Relaxed structures: LiMnAs

One point defect at a time was put into LiMnAs: Mn vacancy; Li-on-As antisite; C interstitial. The perfect cell has 24 atoms. Its lattice was held, and the atoms relaxed.

A neutral Mn vacancy in LiMnAs (P4/nmm), 24-atom cell, spin-polarized, relaxed in PBEsol:
{"group": "I-42m", "cell": {"a": 5.746, "c": 24.137}, "sites": [["As", "8i", 0.2491, 0.2491, 0.0533], ["As", "8i", 0.2494, 0.2494, 0.8085], ["Li", "4e", 0, 0, 0.1205], ["Li", "4e", 0, 0, 0.3782], ["Li", "8h", 0, 0.5, 0.1229], ["Mn", "2b", 0, 0, 0.5], ["Mn", "4c", 0, 0.5, 0], ["Mn", "4d", 0, 0.5, 0.25], ["Mn", "4e", 0, 0, 0.2502]]}

A neutral Li-on-As antisite in LiMnAs (P4/nmm), 24-atom cell, spin-polarized, relaxed in PBEsol:
{"group": "I4mm", "cell": {"a": 5.746, "c": 24.137}, "sites": [["As", "2a", 0, 0, 0.1933], ["As", "2a", 0, 0, 0.6933], ["As", "2a", 0, 0, 0.9471], ["As", "4b", 0, 0.5, 0.059], ["As", "4b", 0, 0.5, 0.3094], ["Li", "2a", 0, 0, 0.4298], ["Li", "8c", 0.2286, 0.2286, 0.8729], ["Li", "8c", 0.2498, 0.2498, 0.1256], ["Mn", "8c", 0.236, 0.236, 0.5004], ["Mn", "8c", 0.25, 0.25, 0.7511]]}

A neutral C interstitial in LiMnAs (P4/nmm), 24-atom cell, spin-polarized, relaxed in PBEsol:
{"group": "I4mm", "cell": {"a": 5.746, "c": 24.137}, "sites": [["As", "2a", 0, 0, 0.1814], ["As", "2a", 0, 0, 0.4444], ["As", "2a", 0, 0, 0.6974], ["As", "2a", 0, 0, 0.9444], ["As", "4b", 0, 0.5, 0.06], ["As", "4b", 0, 0.5, 0.3112], ["C", "2a", 0, 0, 0.2616], ["Li", "8c", 0.2364, 0.2364, 0.6261], ["Li", "8c", 0.2495, 0.2495, 0.8783], ["Mn", "8c", 0.2429, 0.2429, 0.2537], ["Mn", "8c", 0.2497, 0.2497, 0.0022]]}
